Relaxed structures: HfZrS3Se

In HfZrS3Se, every Zr atom was replaced by V, Sn or W. Each began in the structure of HfZrS3Se, and the atoms and the lattice relaxed within its symmetry.

HfZrS3Se (P3m1), relaxed in rev-vdW-DF2 (VASP):
{"group": "P3m1", "cell": {"a": 3.663, "c": 11.809}, "sites": [["Hf", "1a", 0, 0, 0.0089], ["S", "1b", "1/3", "2/3", 0.1278], ["S", "1b", "1/3", "2/3", 0.6211], ["S", "1c", "2/3", "1/3", 0.3743], ["Se", "1c", "2/3", "1/3", 0.8704], ["Zr", "1a", 0, 0, 0.4977]]}

HfVS3Se (P3m1), spin-polarized, unstable to distortion according to a learned potential, relaxed in rev-vdW-DF2 (VASP):
{"group": "P3m1", "cell": {"a": 3.483, "c": 11.514}, "sites": [["Hf", "1a", 0, 0, 0.0087], ["S", "1b", "1/3", "2/3", 0.1379], ["S", "1b", "1/3", "2/3", 0.6139], ["S", "1c", "2/3", "1/3", 0.382], ["Se", "1c", "2/3", "1/3", 0.8596], ["V", "1a", 0, 0, 0.4979]]}

HfWS3Se (P3m1), unstable to distortion according to a learned potential, relaxed in rev-vdW-DF2 (VASP) (doubtful):
{"group": "P3m1", "cell": {"a": 3.458, "c": 11.751}, "sites": [["Hf", "1a", 0, 0, 0.0088], ["S", "1b", "1/3", "2/3", 0.1368], ["S", "1b", "1/3", "2/3", 0.62], ["S", "1c", "2/3", "1/3", 0.3748], ["Se", "1c", "2/3", "1/3", 0.8622], ["W", "1a", 0, 0, 0.4974]]}

HfWS3Se (P3m1), held on the lattice of HfZrS3Se, relaxed in rev-vdW-DF2 (VASP):
{"group": "P3m1", "cell": {"a": 3.663, "c": 11.799}, "sites": [["Hf", "1a", 0, 0, 0.0087], ["S", "1b", "1/3", "2/3", 0.1281], ["S", "1b", "1/3", "2/3", 0.6117], ["S", "1c", "2/3", "1/3", 0.3841], ["Se", "1c", "2/3", "1/3", 0.8696], ["W", "1a", 0, 0, 0.4979]]}
